Relaxed structures: WMo2CrN4

One point defect at a time was put into WMo2CrN4: Mo vacancy; W vacancy. The perfect cell has 32 atoms. Its lattice was held, and the atoms relaxed.

WMo2CrN4 (P-6m2), relaxed in PBEsol:
{"group": "P-6m2", "cell": {"a": 2.795, "c": 11.115}, "sites": [["Cr", "1a", 0, 0, 0], ["Mo", "2g", 0, 0, 0.2402], ["N", "2h", "1/3", "2/3", 0.1126], ["N", "2i", "2/3", "1/3", 0.378], ["W", "1b", 0, 0, 0.5]]}

WMo2CrN4 (P-6m2), relaxed in r2SCAN+SOC:
{"group": "P-6m2", "cell": {"a": 2.807, "c": 11.201}, "sites": [["Cr", "1a", 0, 0, 0], ["Mo", "2g", 0, 0, 0.2398], ["N", "2h", "1/3", "2/3", 0.1119], ["N", "2i", "2/3", "1/3", 0.3795], ["W", "1b", 0, 0, 0.5]]}

A neutral Mo vacancy in WMo2CrN4 (P-6m2), 32-atom cell, relaxed in r2SCAN:
{"group": "P3m1", "cell": {"a": 5.615, "c": 11.202}, "sites": [["Cr", "1a", 0, 0, 0.0096], ["Cr", "3d", 0.0109, 0.5055, 0.0026], ["Mo", "1a", 0, 0, 0.7609], ["Mo", "3d", 0.0075, 0.5037, 0.2386], ["Mo", "3d", 0.5012, 0.0024, 0.7599], ["N", "1b", "1/3", "2/3", 0.3777], ["N", "1b", "1/3", "2/3", 0.6185], ["N", "1c", "2/3", "1/3", 0.1176], ["N", "1c", "2/3", "1/3", 0.89], ["N", "3d", 0.1662, 0.3324, 0.1144], ["N", "3d", 0.1669, 0.3337, 0.8886], ["N", "3d", 0.3325, 0.1662, 0.6179], ["N", "3d", 0.337, 0.1685, 0.378], ["W", "1a", 0, 0, 0.4922], ["W", "3d", 0.5015, 0.0031, 0.4978]]}

A neutral Mo vacancy in WMo2CrN4 (P-6m2), 32-atom cell, relaxed in PBEsol:
{"group": "P3m1", "cell": {"a": 5.589, "c": 11.115}, "sites": [["Cr", "1a", 0, 0, 0.0092], ["Cr", "3d", 0.0093, 0.5047, 0.0025], ["Mo", "1a", 0, 0, 0.7605], ["Mo", "3d", 0.0026, 0.5013, 0.2396], ["Mo", "3d", 0.5006, 0.0013, 0.7596], ["N", "1b", "1/3", "2/3", 0.3761], ["N", "1b", "1/3", "2/3", 0.62], ["N", "1c", "2/3", "1/3", 0.1158], ["N", "1c", "2/3", "1/3", 0.8884], ["N", "3d", 0.1666, 0.3332, 0.1144], ["N", "3d", 0.1669, 0.3337, 0.8881], ["N", "3d", 0.3325, 0.1663, 0.6199], ["N", "3d", 0.3362, 0.1681, 0.3769], ["W", "1a", 0, 0, 0.4925], ["W", "3d", 0.5015, 0.003, 0.4982]]}

A neutral Mo vacancy in WMo2CrN4 (P-6m2), 32-atom cell, relaxed in r2SCAN+SOC:
{"group": "P3m1", "cell": {"a": 5.614, "c": 11.201}, "sites": [["Cr", "1a", 0, 0, 0.0094], ["Cr", "3d", 0.0111, 0.5056, 0.0025], ["Mo", "1a", 0, 0, 0.7608], ["Mo", "3d", 0.0074, 0.5037, 0.2386], ["Mo", "3d", 0.5015, 0.003, 0.7597], ["N", "1b", "1/3", "2/3", 0.3776], ["N", "1b", "1/3", "2/3", 0.6187], ["N", "1c", "2/3", "1/3", 0.1179], ["N", "1c", "2/3", "1/3", 0.8901], ["N", "3d", 0.1662, 0.3325, 0.1144], ["N", "3d", 0.1669, 0.3337, 0.8886], ["N", "3d", 0.3325, 0.1662, 0.618], ["N", "3d", 0.337, 0.1685, 0.378], ["W", "1a", 0, 0, 0.4922], ["W", "3d", 0.5015, 0.0031, 0.4978]]}

A neutral W vacancy in WMo2CrN4 (P-6m2), 32-atom cell, relaxed in r2SCAN:
{"group": "P-6m2", "cell": {"a": 5.615, "c": 11.202}, "sites": [["Cr", "1e", "2/3", "1/3", 0], ["Cr", "3j", 0.1649, 0.3299, 0], ["Mo", "2i", "2/3", "1/3", 0.2568], ["Mo", "6n", 0.1667, 0.3335, 0.2436], ["N", "2g", 0, 0, 0.3816], ["N", "2h", "1/3", "2/3", 0.1129], ["N", "6n", 0.0015, 0.5007, 0.3743], ["N", "6n", 0.3331, 0.1665, 0.1105], ["W", "3k", 0.1681, 0.3361, 0.5]]}

A neutral W vacancy in WMo2CrN4 (P-6m2), 32-atom cell, relaxed in PBEsol:
{"group": "P-6m2", "cell": {"a": 5.589, "c": 11.115}, "sites": [["Cr", "1a", 0, 0, 0], ["Cr", "3j", 0.0026, 0.5013, 0], ["Mo", "2g", 0, 0, 0.2552], ["Mo", "6n", 0.5007, 0.0015, 0.2433], ["N", "2h", "1/3", "2/3", 0.3803], ["N", "2i", "2/3", "1/3", 0.113], ["N", "6n", 0.1668, 0.3335, 0.1114], ["N", "6n", 0.3341, 0.167, 0.3739], ["W", "3k", 0.5014, 0.0029, 0.5]]}

A neutral W vacancy in WMo2CrN4 (P-6m2), 32-atom cell, relaxed in r2SCAN+SOC:
{"group": "P-6m2", "cell": {"a": 5.614, "c": 11.201}, "sites": [["Cr", "1e", "2/3", "1/3", 0], ["Cr", "3j", 0.1649, 0.3299, 0], ["Mo", "2i", "2/3", "1/3", 0.2568], ["Mo", "6n", 0.1667, 0.3335, 0.2437], ["N", "2g", 0, 0, 0.3816], ["N", "2h", "1/3", "2/3", 0.1129], ["N", "6n", 0.0015, 0.5007, 0.3743], ["N", "6n", 0.333, 0.1665, 0.1104], ["W", "3k", 0.1681, 0.3362, 0.5]]}
